Relaxed structures: BaSi2

Biaxial strain was applied to BaSi2 in the (010) plane. Positive strain is tensile. The atoms and the rest of the lattice relaxed, so that the only stress is the imposed one.

BaSi2 (Pnma), -1.5% biaxial strain in the (010) plane, relaxed in r2SCAN (VASP):
{"group": "Pnma", "cell": {"a": 8.906, "b": 6.816, "c": 11.421}, "sites": [["Ba", "4c", 0.0157, 0.25, 0.8065], ["Ba", "4c", 0.1602, 0.75, 0.5938], ["Si", "4c", 0.0839, 0.75, 0.9097], ["Si", "4c", 0.1981, 0.25, 0.5348], ["Si", "8d", 0.1943, 0.0751, 0.3547]]}

BaSi2 (Pnma), -1.5% biaxial strain in the (010) plane, relaxed in PBEsol (GPAW):
{"group": "Pnma", "cell": {"a": 8.759, "b": 6.707, "c": 11.214}, "sites": [["Ba", "4c", 0.0179, 0.25, 0.8096], ["Ba", "4c", 0.1619, 0.75, 0.5922], ["Si", "4c", 0.0816, 0.75, 0.9056], ["Si", "4c", 0.1948, 0.25, 0.5368], ["Si", "8d", 0.1898, 0.0712, 0.3516]]}

BaSi2 (Pnma), -0.75% biaxial strain in the (010) plane, relaxed in r2SCAN (VASP):
{"group": "Pnma", "cell": {"a": 8.974, "b": 6.783, "c": 11.508}, "sites": [["Ba", "4c", 0.0147, 0.25, 0.8071], ["Ba", "4c", 0.1589, 0.75, 0.5946], ["Si", "4c", 0.0853, 0.75, 0.9101], ["Si", "4c", 0.198, 0.25, 0.5342], ["Si", "8d", 0.1944, 0.0741, 0.3552]]}

BaSi2 (Pnma), -0.75% biaxial strain in the (010) plane, relaxed in PBEsol (GPAW):
{"group": "Pnma", "cell": {"a": 8.825, "b": 6.675, "c": 11.3}, "sites": [["Ba", "4c", 0.0169, 0.25, 0.8099], ["Ba", "4c", 0.1608, 0.75, 0.5935], ["Si", "4c", 0.0833, 0.75, 0.9066], ["Si", "4c", 0.1946, 0.25, 0.5364], ["Si", "8d", 0.19, 0.0702, 0.3525]]}

BaSi2 (Pnma), +0.75% biaxial strain in the (010) plane, relaxed in r2SCAN (VASP):
{"group": "Pnma", "cell": {"a": 9.109, "b": 6.715, "c": 11.682}, "sites": [["Ba", "4c", 0.0127, 0.25, 0.8088], ["Ba", "4c", 0.1558, 0.75, 0.5961], ["Si", "4c", 0.0883, 0.75, 0.9106], ["Si", "4c", 0.1978, 0.25, 0.5326], ["Si", "8d", 0.1947, 0.072, 0.3558]]}

BaSi2 (Pnma), +0.75% biaxial strain in the (010) plane, relaxed in PBEsol (GPAW):
{"group": "Pnma", "cell": {"a": 8.959, "b": 6.61, "c": 11.471}, "sites": [["Ba", "4c", 0.0149, 0.25, 0.811], ["Ba", "4c", 0.1581, 0.75, 0.5957], ["Si", "4c", 0.0866, 0.75, 0.9081], ["Si", "4c", 0.1944, 0.25, 0.5353], ["Si", "8d", 0.1903, 0.068, 0.3539]]}

BaSi2 (Pnma), +1.5% biaxial strain in the (010) plane, relaxed in r2SCAN (VASP):
{"group": "Pnma", "cell": {"a": 9.177, "b": 6.681, "c": 11.769}, "sites": [["Ba", "4c", 0.0115, 0.25, 0.81], ["Ba", "4c", 0.1542, 0.75, 0.5967], ["Si", "4c", 0.0901, 0.75, 0.9107], ["Si", "4c", 0.1976, 0.25, 0.5316], ["Si", "8d", 0.1945, 0.0709, 0.356]]}

BaSi2 (Pnma), +1.5% biaxial strain in the (010) plane, relaxed in PBEsol (GPAW):
{"group": "Pnma", "cell": {"a": 9.025, "b": 6.577, "c": 11.556}, "sites": [["Ba", "4c", 0.0138, 0.25, 0.8119], ["Ba", "4c", 0.1564, 0.75, 0.5967], ["Si", "4c", 0.0882, 0.75, 0.9086], ["Si", "4c", 0.1942, 0.25, 0.5345], ["Si", "8d", 0.1904, 0.0668, 0.3544]]}

BaSi2 (Pnma), +1.5% biaxial strain in the (010) plane, other dimensions held, relaxed in r2SCAN (VASP):
{"group": "Pnma", "cell": {"a": 9.177, "b": 6.749, "c": 11.769}, "sites": [["Ba", "4c", 0.0118, 0.25, 0.8092], ["Ba", "4c", 0.1537, 0.75, 0.5961], ["Si", "4c", 0.0891, 0.75, 0.9108], ["Si", "4c", 0.1984, 0.25, 0.5318], ["Si", "8d", 0.1954, 0.0725, 0.3559]]}

BaSi2 (Pnma), +1.5% biaxial strain in the (010) plane, other dimensions held, relaxed in PBEsol (GPAW):
{"group": "Pnma", "cell": {"a": 9.025, "b": 6.643, "c": 11.556}, "sites": [["Ba", "4c", 0.0141, 0.25, 0.811], ["Ba", "4c", 0.1561, 0.75, 0.5959], ["Si", "4c", 0.0872, 0.75, 0.9086], ["Si", "4c", 0.1952, 0.25, 0.5346], ["Si", "8d", 0.1913, 0.0685, 0.3542]]}
